Relaxed structures: La2Rh3CuAl4

In La2Rh3CuAl4, one Cu atom in 4 was replaced by Mn, Ni or Pt. All runs used one cell of 40 atoms, in which the atoms and the lattice relaxed.

La2Rh3CuAl4 (P-4m2), relaxed in r2SCAN:
{"group": "P-4m2", "cell": {"a": 4.289, "c": 10.249}, "sites": [["Al", "1c", 0.5, 0.5, 0.5], ["Al", "1d", 0, 0, 0.5], ["Al", "2g", 0, 0.5, 0.8813], ["Cu", "1b", 0.5, 0.5, 0], ["La", "2g", 0, 0.5, 0.2444], ["Rh", "1a", 0, 0, 0], ["Rh", "2g", 0, 0.5, 0.631]]}

La2Rh3CuAl4 (P-4m2), relaxed in PBEsol:
{"group": "P-4m2", "cell": {"a": 4.244, "c": 10.228}, "sites": [["Al", "1c", 0.5, 0.5, 0.5], ["Al", "1d", 0, 0, 0.5], ["Al", "2g", 0, 0.5, 0.8796], ["Cu", "1b", 0.5, 0.5, 0], ["La", "2g", 0, 0.5, 0.2449], ["Rh", "1a", 0, 0, 0], ["Rh", "2g", 0, 0.5, 0.6322]]}

La2Rh3CuAl4 (P-4m2), relaxed in HSE06:
{"group": "P-4m2", "cell": {"a": 4.309, "c": 10.123}, "sites": [["Al", "1c", 0.5, 0.5, 0.5], ["Al", "1d", 0, 0, 0.5], ["Al", "2g", 0, 0.5, 0.8809], ["Cu", "1b", 0.5, 0.5, 0], ["La", "2g", 0, 0.5, 0.2442], ["Rh", "1a", 0, 0, 0], ["Rh", "2g", 0, 0.5, 0.6292]]}

Mn substituting for Cu in La2Rh3CuAl4 (P-4m2), 1 in 4, spin-polarized, relaxed in r2SCAN:
{"group": "I-4m2", "cell": {"a": 8.534, "c": 20.786}, "sites": [["Al", "2c", 0, 0.5, 0.25], ["Al", "2d", 0, 0.5, 0.75], ["Al", "4e", 0, 0, 0.2499], ["Al", "8h", 0.2485, 0.2515, 0.75], ["Al", "8i", 0, 0.251, 0.558], ["Al", "8i", 0, 0.258, 0.0636], ["Cu", "2b", 0, 0, 0.5], ["Cu", "4f", 0, 0.5, 0.0007], ["La", "8i", 0, 0.2456, 0.3769], ["La", "8i", 0, 0.2517, 0.8767], ["Mn", "2a", 0, 0, 0], ["Rh", "8g", 0.2462, 0.2462, 0], ["Rh", "8i", 0, 0.2497, 0.6837], ["Rh", "8i", 0, 0.2509, 0.1861]]}

Mn substituting for Cu in La2Rh3CuAl4 (P-4m2), 1 in 4, spin-polarized, relaxed in PBEsol:
{"group": "I-4m2", "cell": {"a": 8.446, "c": 20.66}, "sites": [["Al", "2c", 0, 0.5, 0.25], ["Al", "2d", 0, 0.5, 0.75], ["Al", "4e", 0, 0, 0.2502], ["Al", "8h", 0.2488, 0.2512, 0.75], ["Al", "8i", 0, 0.2509, 0.5595], ["Al", "8i", 0, 0.2534, 0.0628], ["Cu", "2b", 0, 0, 0.5], ["Cu", "4f", 0, 0.5, 0.0007], ["La", "8i", 0, 0.2478, 0.3772], ["La", "8i", 0, 0.249, 0.8773], ["Mn", "2a", 0, 0, 0], ["Rh", "8g", 0.2475, 0.2475, 0], ["Rh", "8i", 0, 0.2501, 0.6831], ["Rh", "8i", 0, 0.251, 0.185]]}

Mn substituting for Cu in La2Rh3CuAl4 (P-4m2), 1 in 4, spin-polarized, relaxed in HSE06:
{"group": "I-4m2", "cell": {"a": 8.573, "c": 20.586}, "sites": [["Al", "2c", 0, 0.5, 0.25], ["Al", "2d", 0, 0.5, 0.75], ["Al", "4e", 0, 0, 0.2498], ["Al", "8h", 0.2487, 0.2513, 0.75], ["Al", "8i", 0, 0.2511, 0.5579], ["Al", "8i", 0, 0.261, 0.0646], ["Cu", "2b", 0, 0, 0.5], ["Cu", "4f", 0, 0.5, 0.0007], ["La", "8i", 0, 0.2449, 0.3767], ["La", "8i", 0, 0.2544, 0.8762], ["Mn", "2a", 0, 0, 0], ["Rh", "8g", 0.246, 0.246, 0], ["Rh", "8i", 0, 0.2491, 0.6846], ["Rh", "8i", 0, 0.2495, 0.1872]]}

Ni substituting for Cu in La2Rh3CuAl4 (P-4m2), 1 in 4, relaxed in r2SCAN:
{"group": "I-4m2", "cell": {"a": 8.57, "c": 20.468}, "sites": [["Al", "2c", 0, 0.5, 0.25], ["Al", "2d", 0, 0.5, 0.75], ["Al", "4e", 0, 0, 0.25], ["Al", "8h", 0.2499, 0.2501, 0.25], ["Al", "8i", 0, 0.2456, 0.058], ["Al", "8i", 0, 0.25, 0.5596], ["Cu", "2b", 0, 0, 0.5], ["Cu", "4f", 0, 0.5, 0.5001], ["La", "8i", 0, 0.2487, 0.878], ["La", "8i", 0, 0.2514, 0.3782], ["Ni", "2a", 0, 0, 0], ["Rh", "8g", 0.2497, 0.2497, 0.5], ["Rh", "8i", 0, 0.2496, 0.6846], ["Rh", "8i", 0, 0.2504, 0.184]]}

Ni substituting for Cu in La2Rh3CuAl4 (P-4m2), 1 in 4, relaxed in PBEsol:
{"group": "I-4m2", "cell": {"a": 8.48, "c": 20.428}, "sites": [["Al", "2c", 0, 0.5, 0.25], ["Al", "2d", 0, 0.5, 0.75], ["Al", "4e", 0, 0, 0.2499], ["Al", "8h", 0.2497, 0.2503, 0.25], ["Al", "8i", 0, 0.2459, 0.0588], ["Al", "8i", 0, 0.2502, 0.5607], ["Cu", "2b", 0, 0, 0.5], ["Cu", "4f", 0, 0.5, 0.5001], ["La", "8i", 0, 0.2485, 0.8778], ["La", "8i", 0, 0.2515, 0.3779], ["Ni", "2a", 0, 0, 0], ["Rh", "8g", 0.2494, 0.2494, 0.5], ["Rh", "8i", 0, 0.2496, 0.6841], ["Rh", "8i", 0, 0.2504, 0.1832]]}

Ni substituting for Cu in La2Rh3CuAl4 (P-4m2), 1 in 4, relaxed in HSE06:
{"group": "I-4m2", "cell": {"a": 8.61, "c": 20.201}, "sites": [["Al", "2c", 0, 0.5, 0.25], ["Al", "2d", 0, 0.5, 0.75], ["Al", "4e", 0, 0, 0.2502], ["Al", "8h", 0.2499, 0.2501, 0.25], ["Al", "8i", 0, 0.2442, 0.058], ["Al", "8i", 0, 0.2495, 0.5597], ["Cu", "2b", 0, 0, 0.5], ["Cu", "4f", 0, 0.5, 0.5], ["La", "8i", 0, 0.2486, 0.8781], ["La", "8i", 0, 0.2519, 0.3782], ["Ni", "2a", 0, 0, 0], ["Rh", "8g", 0.2497, 0.2497, 0], ["Rh", "8i", 0, 0.2498, 0.6855], ["Rh", "8i", 0, 0.2504, 0.1847]]}

Pt substituting for Cu in La2Rh3CuAl4 (P-4m2), 1 in 4, relaxed in r2SCAN:
{"group": "I-4m2", "cell": {"a": 8.565, "c": 20.593}, "sites": [["Al", "2c", 0, 0.5, 0.25], ["Al", "2d", 0, 0.5, 0.75], ["Al", "4e", 0, 0, 0.25], ["Al", "8h", 0.2495, 0.2505, 0.75], ["Al", "8i", 0, 0.2511, 0.5593], ["Al", "8i", 0, 0.2531, 0.0604], ["Cu", "2b", 0, 0, 0.5], ["Cu", "4f", 0, 0.5, 0.5002], ["La", "8i", 0, 0.249, 0.3775], ["La", "8i", 0, 0.2501, 0.8769], ["Pt", "2a", 0, 0, 0], ["Rh", "8g", 0.2498, 0.2498, 0.5], ["Rh", "8i", 0, 0.2497, 0.6843], ["Rh", "8i", 0, 0.2506, 0.1847]]}

Pt substituting for Cu in La2Rh3CuAl4 (P-4m2), 1 in 4, relaxed in PBEsol:
{"group": "I-4m2", "cell": {"a": 8.478, "c": 20.538}, "sites": [["Al", "2c", 0, 0.5, 0.25], ["Al", "2d", 0, 0.5, 0.75], ["Al", "4e", 0, 0, 0.25], ["Al", "8h", 0.2496, 0.2504, 0.75], ["Al", "8i", 0, 0.251, 0.5601], ["Al", "8i", 0, 0.254, 0.0613], ["Cu", "2b", 0, 0, 0.5], ["Cu", "4f", 0, 0.5, 0.5004], ["La", "8i", 0, 0.2487, 0.3772], ["La", "8i", 0, 0.2498, 0.8769], ["Pt", "2a", 0, 0, 0], ["Rh", "8g", 0.25, 0.25, 0.5], ["Rh", "8i", 0, 0.2499, 0.6836], ["Rh", "8i", 0, 0.2503, 0.1841]]}

Pt substituting for Cu in La2Rh3CuAl4 (P-4m2), 1 in 4, relaxed in HSE06:
{"group": "I-4m2", "cell": {"a": 8.61, "c": 20.301}, "sites": [["Al", "2c", 0, 0.5, 0.25], ["Al", "2d", 0, 0.5, 0.75], ["Al", "4e", 0, 0, 0.2502], ["Al", "8h", 0.2485, 0.2515, 0.75], ["Al", "8i", 0, 0.2507, 0.5589], ["Al", "8i", 0, 0.2514, 0.0611], ["Cu", "2b", 0, 0, 0.5], ["Cu", "4f", 0, 0.5, 0.0003], ["La", "8i", 0, 0.2493, 0.3778], ["La", "8i", 0, 0.2499, 0.8773], ["Pt", "2a", 0, 0, 0], ["Rh", "8g", 0.2489, 0.2489, 0], ["Rh", "8i", 0, 0.2495, 0.6847], ["Rh", "8i", 0, 0.2512, 0.1862]]}
